Relaxed structures: CsYZnTe3

In CsYZnTe3, one Zn atom in 6 was replaced by Ni, Ga or Au. All runs used one cell of 36 atoms, in which the atoms and the lattice relaxed.

CsYZnTe3 (Cmcm), relaxed in r2SCAN+rVV10:
{"group": "Cmcm", "cell": {"a": 4.388, "b": 16.739, "c": 11.639}, "sites": [["Cs", "4c", 0, 0.2556, 0.75], ["Te", "4c", 0, 0.0582, 0.25], ["Te", "8f", 0, 0.377, 0.0576], ["Y", "4a", 0, 0, 0], ["Zn", "4c", 0, 0.4599, 0.25]]}

Ni substituting for Zn in CsYZnTe3 (Cmcm), 1 in 6, spin-polarized, relaxed in r2SCAN:
{"group": "Amm2", "cell": {"a": 11.742, "b": 13.209, "c": 17.058}, "sites": [["Cs", "2a", 0, 0, 0.077], ["Cs", "2b", 0.5, 0, 0.5877], ["Cs", "4d", 0, 0.167, 0.5778], ["Cs", "4e", 0.5, 0.168, 0.09], ["Ni", "2b", 0.5, 0, 0.8758], ["Te", "2a", 0, 0, 0.3905], ["Te", "2b", 0.5, 0, 0.2761], ["Te", "4c", 0.1903, 0, 0.7122], ["Te", "4c", 0.3098, 0, 0.9518], ["Te", "4d", 0, 0.167, 0.8904], ["Te", "4e", 0.5, 0.1597, 0.7793], ["Te", "8f", 0.1915, 0.1666, 0.2128], ["Te", "8f", 0.3089, 0.1672, 0.4535], ["Y", "4c", 0.2501, 0, 0.3335], ["Y", "8f", 0.25, 0.1658, 0.8328], ["Zn", "2a", 0, 0, 0.7942], ["Zn", "4d", 0, 0.1669, 0.2941], ["Zn", "4e", 0.5, 0.1689, 0.3722]]}

Ni substituting for Zn in CsYZnTe3 (Cmcm), 1 in 6, spin-polarized, relaxed in PBEsol:
{"group": "Amm2", "cell": {"a": 11.478, "b": 12.949, "c": 16.783}, "sites": [["Cs", "2a", 0, 0, 0.0795], ["Cs", "2b", 0.5, 0, 0.5873], ["Cs", "4d", 0, 0.1673, 0.5797], ["Cs", "4e", 0.5, 0.1679, 0.0878], ["Ni", "2b", 0.5, 0, 0.8661], ["Te", "2a", 0, 0, 0.3946], ["Te", "2b", 0.5, 0, 0.2726], ["Te", "4c", 0.1917, 0, 0.71], ["Te", "4c", 0.3174, 0, 0.952], ["Te", "4d", 0, 0.1651, 0.8946], ["Te", "4e", 0.5, 0.161, 0.7756], ["Te", "8f", 0.1927, 0.167, 0.2119], ["Te", "8f", 0.3081, 0.1673, 0.4556], ["Y", "4c", 0.2501, 0, 0.3341], ["Y", "8f", 0.2519, 0.1648, 0.8334], ["Zn", "2a", 0, 0, 0.7952], ["Zn", "4d", 0, 0.168, 0.2969], ["Zn", "4e", 0.5, 0.1686, 0.3698]]}

Ni substituting for Zn in CsYZnTe3 (Cmcm), 1 in 6, spin-polarized, relaxed in r2SCAN+rVV10:
{"group": "Amm2", "cell": {"a": 11.657, "b": 13.104, "c": 16.697}, "sites": [["Cs", "2a", 0, 0, 0.0761], ["Cs", "2b", 0.5, 0, 0.5886], ["Cs", "4d", 0, 0.1671, 0.5768], ["Cs", "4e", 0.5, 0.1683, 0.0911], ["Ni", "2b", 0.5, 0, 0.8776], ["Te", "2a", 0, 0, 0.3906], ["Te", "2b", 0.5, 0, 0.2762], ["Te", "4c", 0.1921, 0, 0.7088], ["Te", "4c", 0.3087, 0, 0.9552], ["Te", "4d", 0, 0.167, 0.8904], ["Te", "4e", 0.5, 0.1598, 0.7791], ["Te", "8f", 0.1933, 0.1666, 0.2094], ["Te", "8f", 0.3072, 0.1673, 0.4568], ["Y", "4c", 0.2501, 0, 0.3336], ["Y", "8f", 0.25, 0.1657, 0.8329], ["Zn", "2a", 0, 0, 0.7919], ["Zn", "4d", 0, 0.1668, 0.2917], ["Zn", "4e", 0.5, 0.1689, 0.3744]]}

Ga substituting for Zn in CsYZnTe3 (Cmcm), 1 in 6, relaxed in r2SCAN:
{"group": "Amm2", "cell": {"a": 11.728, "b": 13.406, "c": 17.064}, "sites": [["Cs", "2a", 0, 0, 0.079], ["Cs", "2b", 0.5, 0, 0.5916], ["Cs", "4d", 0, 0.1662, 0.5798], ["Cs", "4e", 0.5, 0.1647, 0.0851], ["Ga", "2b", 0.5, 0, 0.8599], ["Te", "2a", 0, 0, 0.3922], ["Te", "2b", 0.5, 0, 0.2751], ["Te", "4c", 0.1916, 0, 0.7153], ["Te", "4c", 0.3086, 0, 0.9507], ["Te", "4d", 0, 0.1673, 0.8919], ["Te", "4e", 0.5, 0.1793, 0.7746], ["Te", "8f", 0.1903, 0.1651, 0.2141], ["Te", "8f", 0.3089, 0.1658, 0.4541], ["Y", "4c", 0.2505, 0, 0.3347], ["Y", "8f", 0.2485, 0.1702, 0.8329], ["Zn", "2a", 0, 0, 0.7968], ["Zn", "4d", 0, 0.1652, 0.2963], ["Zn", "4e", 0.5, 0.161, 0.3719]]}

Ga substituting for Zn in CsYZnTe3 (Cmcm), 1 in 6, relaxed in PBEsol:
{"group": "Amm2", "cell": {"a": 11.503, "b": 13.174, "c": 16.766}, "sites": [["Cs", "2a", 0, 0, 0.0808], ["Cs", "2b", 0.5, 0, 0.5901], ["Cs", "4d", 0, 0.1662, 0.5818], ["Cs", "4e", 0.5, 0.1645, 0.0829], ["Ga", "2b", 0.5, 0, 0.8578], ["Te", "2a", 0, 0, 0.3955], ["Te", "2b", 0.5, 0, 0.2719], ["Te", "4c", 0.1924, 0, 0.7136], ["Te", "4c", 0.3079, 0, 0.9519], ["Te", "4d", 0, 0.1674, 0.8953], ["Te", "4e", 0.5, 0.1801, 0.7714], ["Te", "8f", 0.1912, 0.1648, 0.2122], ["Te", "8f", 0.3077, 0.1659, 0.456], ["Y", "4c", 0.2507, 0, 0.3348], ["Y", "8f", 0.2484, 0.1704, 0.8326], ["Zn", "2a", 0, 0, 0.7988], ["Zn", "4d", 0, 0.1653, 0.298], ["Zn", "4e", 0.5, 0.1606, 0.3712]]}

Ga substituting for Zn in CsYZnTe3 (Cmcm), 1 in 6, relaxed in r2SCAN+rVV10:
{"group": "Amm2", "cell": {"a": 11.644, "b": 13.304, "c": 16.69}, "sites": [["Cs", "2a", 0, 0, 0.078], ["Cs", "2b", 0.5, 0, 0.593], ["Cs", "4d", 0, 0.1661, 0.579], ["Cs", "4e", 0.5, 0.1644, 0.0858], ["Ga", "2b", 0.5, 0, 0.8623], ["Te", "2a", 0, 0, 0.3923], ["Te", "2b", 0.5, 0, 0.2749], ["Te", "4c", 0.1932, 0, 0.712], ["Te", "4c", 0.3066, 0, 0.954], ["Te", "4d", 0, 0.1674, 0.8921], ["Te", "4e", 0.5, 0.1793, 0.7746], ["Te", "8f", 0.192, 0.165, 0.2105], ["Te", "8f", 0.3072, 0.1658, 0.4576], ["Y", "4c", 0.2506, 0, 0.3347], ["Y", "8f", 0.2486, 0.1702, 0.8328], ["Zn", "2a", 0, 0, 0.7948], ["Zn", "4d", 0, 0.1653, 0.2939], ["Zn", "4e", 0.5, 0.1609, 0.3745]]}

Au substituting for Zn in CsYZnTe3 (Cmcm), 1 in 6, relaxed in r2SCAN:
{"group": "Amm2", "cell": {"a": 11.677, "b": 13.143, "c": 17.216}, "sites": [["Au", "2b", 0.5, 0, 0.8722], ["Cs", "2a", 0, 0, 0.0789], ["Cs", "2b", 0.5, 0, 0.5898], ["Cs", "4d", 0, 0.168, 0.5783], ["Cs", "4e", 0.5, 0.1633, 0.0842], ["Te", "2a", 0, 0, 0.3919], ["Te", "2b", 0.5, 0, 0.2743], ["Te", "4c", 0.1914, 0, 0.7131], ["Te", "4c", 0.3001, 0, 0.9577], ["Te", "4d", 0, 0.1663, 0.8905], ["Te", "4e", 0.5, 0.1723, 0.771], ["Te", "8f", 0.1918, 0.1677, 0.2149], ["Te", "8f", 0.31, 0.1668, 0.4529], ["Y", "4c", 0.2494, 0, 0.3332], ["Y", "8f", 0.2554, 0.1626, 0.8349], ["Zn", "2a", 0, 0, 0.7951], ["Zn", "4d", 0, 0.168, 0.2957], ["Zn", "4e", 0.5, 0.1668, 0.3698]]}

Au substituting for Zn in CsYZnTe3 (Cmcm), 1 in 6, relaxed in PBEsol:
{"group": "Amm2", "cell": {"a": 11.445, "b": 12.9, "c": 16.922}, "sites": [["Au", "2b", 0.5, 0, 0.87], ["Cs", "2a", 0, 0, 0.0806], ["Cs", "2b", 0.5, 0, 0.5882], ["Cs", "4d", 0, 0.1681, 0.5801], ["Cs", "4e", 0.5, 0.1636, 0.0828], ["Te", "2a", 0, 0, 0.395], ["Te", "2b", 0.5, 0, 0.2711], ["Te", "4c", 0.1925, 0, 0.7111], ["Te", "4c", 0.2999, 0, 0.9598], ["Te", "4d", 0, 0.1665, 0.8934], ["Te", "4e", 0.5, 0.1718, 0.7679], ["Te", "8f", 0.1933, 0.168, 0.2132], ["Te", "8f", 0.309, 0.1669, 0.4548], ["Y", "4c", 0.2494, 0, 0.3332], ["Y", "8f", 0.2559, 0.1622, 0.8351], ["Zn", "2a", 0, 0, 0.7963], ["Zn", "4d", 0, 0.1674, 0.2968], ["Zn", "4e", 0.5, 0.1667, 0.3684]]}

Au substituting for Zn in CsYZnTe3 (Cmcm), 1 in 6, relaxed in r2SCAN+rVV10:
{"group": "Amm2", "cell": {"a": 11.592, "b": 13.035, "c": 16.861}, "sites": [["Au", "2b", 0.5, 0, 0.8738], ["Cs", "2a", 0, 0, 0.078], ["Cs", "2b", 0.5, 0, 0.5906], ["Cs", "4d", 0, 0.1681, 0.5773], ["Cs", "4e", 0.5, 0.1628, 0.0853], ["Te", "2a", 0, 0, 0.392], ["Te", "2b", 0.5, 0, 0.2745], ["Te", "4c", 0.1931, 0, 0.7097], ["Te", "4c", 0.2986, 0, 0.9609], ["Te", "4d", 0, 0.1664, 0.8904], ["Te", "4e", 0.5, 0.1724, 0.7707], ["Te", "8f", 0.1936, 0.1677, 0.2116], ["Te", "8f", 0.3083, 0.1669, 0.4564], ["Y", "4c", 0.2495, 0, 0.3334], ["Y", "8f", 0.2553, 0.1626, 0.835], ["Zn", "2a", 0, 0, 0.7926], ["Zn", "4d", 0, 0.1677, 0.2933], ["Zn", "4e", 0.5, 0.1669, 0.3722]]}
